Relaxed structures: MnZnCr4S8

In MnZnCr4S8, one Cr atom in 8 was replaced by Ti or Sn. All runs used one cell of 28 atoms, in which the atoms and the lattice relaxed.

MnZnCr4S8 (I-4m2), spin-polarized, relaxed in r2SCAN:
{"group": "I-4m2", "cell": {"a": 7.102, "c": 10.047}, "sites": [["Cr", "8i", 0, 0.2493, 0.3753], ["Mn", "2d", 0, 0.5, 0.75], ["S", "8i", 0, 0.2279, 0.6138], ["S", "8i", 0, 0.2696, 0.1349], ["Zn", "2a", 0, 0, 0]]}

MnZnCr4S8 (I-4m2), spin-polarized, relaxed in PBEsol:
{"group": "I-4m2", "cell": {"a": 6.972, "c": 9.851}, "sites": [["Cr", "8i", 0, 0.2485, 0.3758], ["Mn", "2d", 0, 0.5, 0.75], ["S", "8i", 0, 0.2305, 0.6154], ["S", "8i", 0, 0.2716, 0.1357], ["Zn", "2a", 0, 0, 0]]}

MnZnCr4S8 (I-4m2), spin-polarized, relaxed in HSE06:
{"group": "I-4m2", "cell": {"a": 7.123, "c": 10.078}, "sites": [["Cr", "8i", 0, 0.2495, 0.3752], ["Mn", "2d", 0, 0.5, 0.75], ["S", "8i", 0, 0.2255, 0.6127], ["S", "8i", 0, 0.2709, 0.1355], ["Zn", "2a", 0, 0, 0]]}

MnZnCr4S8 (I-4m2), spin-polarized, relaxed in r2SCAN50:
{"group": "I-4m2", "cell": {"a": 7.13, "c": 10.094}, "sites": [["Cr", "8i", 0, 0.2497, 0.3751], ["Mn", "2d", 0, 0.5, 0.75], ["S", "8i", 0, 0.2249, 0.6122], ["S", "8i", 0, 0.2697, 0.135], ["Zn", "2a", 0, 0, 0]]}

Ti substituting for Cr in MnZnCr4S8 (I-4m2), 1 in 8, spin-polarized, relaxed in r2SCAN:
28
Lattice="0.013 5.0321 -5.0321 0 5.0428 5.0428 10.0617 0.0131 -0.0131" pbc="T T T"
S 3.834 3.893 -3.893
Ti 6.305 3.78 -3.78
S 8.776 3.69 -3.69
Mn 2.502 2.512 -2.512
S 8.712 1.371 -1.371
S 3.685 6.396 -1.353
Cr 6.287 1.261 -1.261
S 6.392 3.682 -1.316
Cr 8.82 3.793 -1.262
Cr 1.264 6.293 -1.25
S 8.927 6.195 -1.152
S 3.883 1.147 -1.147
S 1.152 3.894 -1.138
Zn 0.031 0.01 -0.01
Zn 5.024 5.023 0.02
S 6.172 1.211 1.137
S 8.928 3.911 1.132
S 1.152 6.181 1.149
Cr 8.82 6.305 1.25
Cr 3.769 1.264 1.253
Cr 1.255 3.786 1.257
S 1.358 1.371 1.362
S 3.661 3.678 1.365
S 6.392 6.359 1.361
Mn 7.562 2.542 2.5
S 1.358 3.681 3.671
Cr 3.769 3.79 3.779
S 6.172 3.906 3.832

Ti substituting for Cr in MnZnCr4S8 (I-4m2), 1 in 8, spin-polarized, relaxed in PBEsol:
28
Lattice="0.0549 4.8999 -4.8999 0 4.9604 4.9604 9.8424 0.0549 -0.0549" pbc="T T T"
S 3.709 3.758 -3.758
Ti 6.093 3.8 -3.8
Cr 3.783 6.115 -3.665
S 8.565 3.648 -3.648
S 1.419 6.252 -3.553
Mn 2.424 2.42 -2.42
S 8.521 1.386 -1.386
S 6.264 3.618 -1.336
Cr 8.629 3.753 -1.277
S 3.647 6.255 -1.295
S 1.419 8.513 -1.292
Cr 6.156 1.243 -1.243
S 8.757 6.111 -1.151
Cr 1.278 6.15 -1.19
Cr 3.783 8.625 -1.155
S 3.803 1.126 -1.126
S 1.149 3.792 -1.107
Zn 0.048 0.005 -0.005
Zn 4.959 4.903 0.057
S 6.073 1.292 1.11
S 8.744 3.877 1.083
Cr 1.251 3.713 1.248
S 1.149 6.067 1.168
Cr 8.629 6.237 1.207
S 6.264 6.297 1.342
S 3.604 3.581 1.379
Mn 7.447 2.556 2.404
S 6.073 3.851 3.669

Ti substituting for Cr in MnZnCr4S8 (I-4m2), 1 in 8, spin-polarized, relaxed in HSE06:
28
Lattice="0.0104 5.0457 -5.0457 0 5.0586 5.0586 10.1063 0.0105 -0.0105" pbc="T T T"
S 3.858 3.916 -3.916
Ti 6.332 3.789 -3.789
S 8.81 3.69 -3.69
Mn 2.512 2.521 -2.521
S 8.742 1.377 -1.377
S 3.69 6.421 -1.363
Cr 6.316 1.263 -1.263
S 6.429 3.684 -1.315
Cr 8.858 3.798 -1.262
Cr 1.269 6.313 -1.254
S 3.916 1.14 -1.14
S 1.143 3.917 -1.13
S 8.978 6.198 -1.139
Zn 0.029 0.006 -0.006
Zn 5.046 5.038 0.021
S 6.184 1.206 1.133
S 8.982 3.931 1.128
S 1.143 6.188 1.142
Cr 3.781 1.271 1.258
Cr 1.262 3.796 1.263
Cr 8.858 6.321 1.26
S 1.37 1.381 1.372
S 3.669 3.684 1.375
S 6.429 6.374 1.375
Mn 7.596 2.549 2.51
S 1.37 3.687 3.677
Cr 3.781 3.801 3.788
S 6.184 3.926 3.852

Ti substituting for Cr in MnZnCr4S8 (I-4m2), 1 in 8, spin-polarized, relaxed in r2SCAN50:
28
Lattice="0.0047 5.0516 -5.0516 0 5.0606 5.0606 10.1261 0.0048 -0.0048" pbc="T T T"
S 3.863 3.923 -3.923
Ti 6.334 3.79 -3.79
S 8.826 3.691 -3.691
Mn 2.513 2.521 -2.521
S 8.763 1.366 -1.366
S 3.697 6.421 -1.36
Cr 6.328 1.264 -1.264
S 6.438 3.693 -1.309
Cr 8.875 3.795 -1.258
Cr 1.269 6.318 -1.258
S 3.927 1.139 -1.139
S 1.139 3.923 -1.128
S 8.997 6.194 -1.133
Zn 0.025 0.004 -0.004
Zn 5.05 5.043 0.018
S 6.19 1.2 1.132
S 9.004 3.928 1.133
S 1.139 6.188 1.138
Cr 3.787 1.271 1.26
Cr 1.265 3.796 1.264
Cr 8.875 6.318 1.266
S 1.367 1.374 1.366
S 3.68 3.692 1.369
S 6.438 6.37 1.368
Mn 7.613 2.542 2.518
S 1.367 3.695 3.686
Cr 3.787 3.801 3.789
S 6.19 3.929 3.861

Sn substituting for Cr in MnZnCr4S8 (I-4m2), 1 in 8, spin-polarized, relaxed in r2SCAN:
28
Lattice="-0.0639 5.0977 -5.0977 0 5.0333 5.0333 10.1243 -0.0638 0.0638" pbc="T T T"
S 3.675 3.988 -3.988
Sn 6.283 3.784 -3.784
S 8.893 3.6 -3.6
Mn 2.484 2.529 -2.529
Mn 7.579 7.532 -2.499
S 3.644 6.444 -1.41
S 8.745 1.29 -1.29
Cr 1.217 6.326 -1.293
S 3.889 1.166 -1.166
Cr 6.302 1.233 -1.233
S 6.456 3.634 -1.197
Cr 8.872 3.72 -1.184
S 1.137 3.916 -1.15
S 8.935 6.135 -1.102
Zn 0.031 0.005 -0.005
Zn 4.985 5.049 -0.016
S 6.147 1.273 1.146
S 1.137 6.183 1.117
Cr 3.758 1.279 1.242
Cr 1.245 3.786 1.248
S 8.985 3.823 1.21
S 3.641 3.692 1.342
Cr 8.872 6.218 1.314
S 1.35 1.372 1.372
S 6.456 6.23 1.399
S 1.35 3.661 3.661
Cr 3.758 3.791 3.755
S 6.147 3.887 3.76

Sn substituting for Cr in MnZnCr4S8 (I-4m2), 1 in 8, spin-polarized, relaxed in PBEsol:
28
Lattice="-0.0712 5.0115 -5.0115 0 4.9357 4.9357 9.9369 -0.0711 0.0711" pbc="T T T"
S 3.573 3.916 -3.916
Sn 6.165 3.713 -3.713
S 8.739 3.512 -3.512
Mn 2.441 2.487 -2.487
Mn 7.434 7.38 -2.444
S 3.559 6.343 -1.408
S 8.569 1.268 -1.268
Cr 1.185 6.209 -1.274
S 3.803 1.159 -1.159
Cr 6.177 1.204 -1.204
S 6.345 3.552 -1.16
Cr 8.713 3.647 -1.149
S 1.128 3.834 -1.143
S 8.754 6.024 -1.088
Zn 0.021 0.008 -0.008
Zn 4.873 4.971 -0.036
S 6.043 1.27 1.137
S 1.128 6.078 1.102
Cr 3.686 1.255 1.212
Cr 1.214 3.716 1.22
S 8.803 3.725 1.211
S 3.563 3.618 1.318
Cr 8.713 6.085 1.289
S 1.33 1.353 1.357
S 6.345 6.096 1.384
S 1.33 3.579 3.583
Cr 3.686 3.724 3.681
S 6.043 3.798 3.666
